Rb2Ca2Cl5Br (Cmmm)

This crystal was modelled from Cs2Pb2Cl5Br (Cmmm; itself made from CsPbCl3 by substitution) by replacing Pb by Ca, then replacing Cs by Rb.

Method
The geometry is from PBEsol (VASP, 450 eV cutoff) under symmetry constraints. Single-point runs followed with the hybrid PBE0@PBE (GPAW). Values from the machine-learned potential PET-MAD-S 1.6+D3(BJ) follow a separate relaxation.

Computing times, on virtual CPUs of a shared server
Method | k-points | One run
PBEsol (VASP) | 3×3×5 | not given
r2SCAN (GPAW) | 3×3×5 | 11 min on 4 CPUs
PBE0@PBE (GPAW) | 2×2×3 | 2.6 min on 2 CPUs
PET-MAD-S 1.6+D3(BJ) | n/a | under 1 s on 1 CPU
One run is the wall time to compute the 10-atom cell from scratch, at fixed geometry with those k-points, plus any analysis of its bands, orbitals and charges, which differs between methods.

A machine-learned potential finds that this structure, once disturbed, distorts and gains at least 18 meV per atom. The formation energy's elemental references include the Br2 molecule.

Properties
Band gap (eV): PBEsol gives 4.63, PBE0@PBE gives 6.74
Formation energy (eV/atom): PBEsol gives −2.246, PET-MAD-S 1.6+D3(BJ) gives −2.595
Volume per atom (Å³): PBEsol gives 31.11, PET-MAD-S 1.6+D3(BJ) gives 31.34
Bulk modulus (GPa): PBEsol gives 25, PET-MAD-S 1.6+D3(BJ) gives 26
Harmonic-mean electron mass (m_e): PBEsol gives 0.406
Mean electronic permittivity: PBEsol gives 2.75

In PBEsol the gap is nearly direct; the valence edge is mainly Br p and Cl p; the conduction edge is mainly Cl s and Rb s.

Stability
At 0 K, PBEsol finds it unstable, with imaginary vibration at the zone centre (down to 42i cm⁻¹).

Structure
The crystal is orthorhombic (Cmmm). Its primitive cell in fractional coordinates:
a, b, c = 7.653, 7.653, 5.315 Å; α, β, γ = 90°, 90°, 88.07°
Cl 0 0 0.5
Cl 0.5 0 0.5
Cl 0.2304 0.2304 0
Cl 0 0.5 0.5
Cl 0.7696 0.7696 0
Br 0.5 0.5 0.5
Rb 0.2366 0.7634 0
Rb 0.7634 0.2366 0
Ca 0.2432 0.2432 0.5
Ca 0.7568 0.7568 0.5